Relaxed structures: Cs3BrI2

Biaxial strain was applied to Cs3BrI2 in the (010) plane. Positive strain is tensile. Indices refer to the conventional cell of the ordered crystal (C2/m). On the cubic axes of the simpler crystal in which Br and I aren't told apart, (010) is of the type {110}. The atoms and the rest of the lattice relaxed, so that the only stress is the imposed one.

Cs3BrI2 (C2/m), +1% biaxial strain in the (010) plane, relaxed in PBEsol (VASP):
{"group": "C2/m", "cell": {"a": 18.985, "b": 6.216, "c": 10.964, "beta": 125.24}, "sites": [["Br", "4i", 0.1673, 0.5, 0.9993], ["Cs", "4i", 0.0827, 0.5, 0.2475], ["Cs", "4i", 0.0904, 0, 0.7607], ["Cs", "4i", 0.2495, 0, 0.2378], ["I", "2a", 0, 0, 0], ["I", "2d", 0, 0.5, 0.5], ["I", "4i", 0.1669, 0, 0.501]]}

Cs3BrI2 (C2/m), +2% biaxial strain in the (010) plane, relaxed in PBEsol (VASP):
{"group": "C2/m", "cell": {"a": 19.173, "b": 6.171, "c": 11.073, "beta": 125.24}, "sites": [["Br", "4i", 0.1677, 0.5, 0.9989], ["Cs", "4i", 0.0832, 0.5, 0.2491], ["Cs", "4i", 0.0903, 0, 0.7609], ["Cs", "4i", 0.2491, 0, 0.2366], ["I", "2a", 0, 0, 0], ["I", "2d", 0, 0.5, 0.5], ["I", "4i", 0.1673, 0, 0.5022]]}

Cs3BrI2 (C2/m), +3% biaxial strain in the (010) plane, relaxed in PBEsol (VASP):
{"group": "C2/m", "cell": {"a": 19.361, "b": 6.125, "c": 11.181, "beta": 125.24}, "sites": [["Br", "4i", 0.1681, 0.5, 0.9983], ["Cs", "4i", 0.0837, 0.5, 0.251], ["Cs", "4i", 0.0903, 0, 0.761], ["Cs", "4i", 0.2487, 0, 0.2351], ["I", "2a", 0, 0, 0], ["I", "2d", 0, 0.5, 0.5], ["I", "4i", 0.1678, 0, 0.5038]]}

Cs3BrI2 (C2/m), +3% biaxial strain in the (010) plane, other dimensions held, relaxed in PBEsol (VASP):
{"group": "C2/m", "cell": {"a": 19.361, "b": 6.261, "c": 11.181, "beta": 125.24}, "sites": [["Br", "4i", 0.1683, 0.5, 0.9987], ["Cs", "4i", 0.0836, 0.5, 0.2499], ["Cs", "4i", 0.0902, 0, 0.7603], ["Cs", "4i", 0.2493, 0, 0.2364], ["I", "2a", 0, 0, 0], ["I", "2d", 0, 0.5, 0.5], ["I", "4i", 0.1674, 0, 0.5027]]}
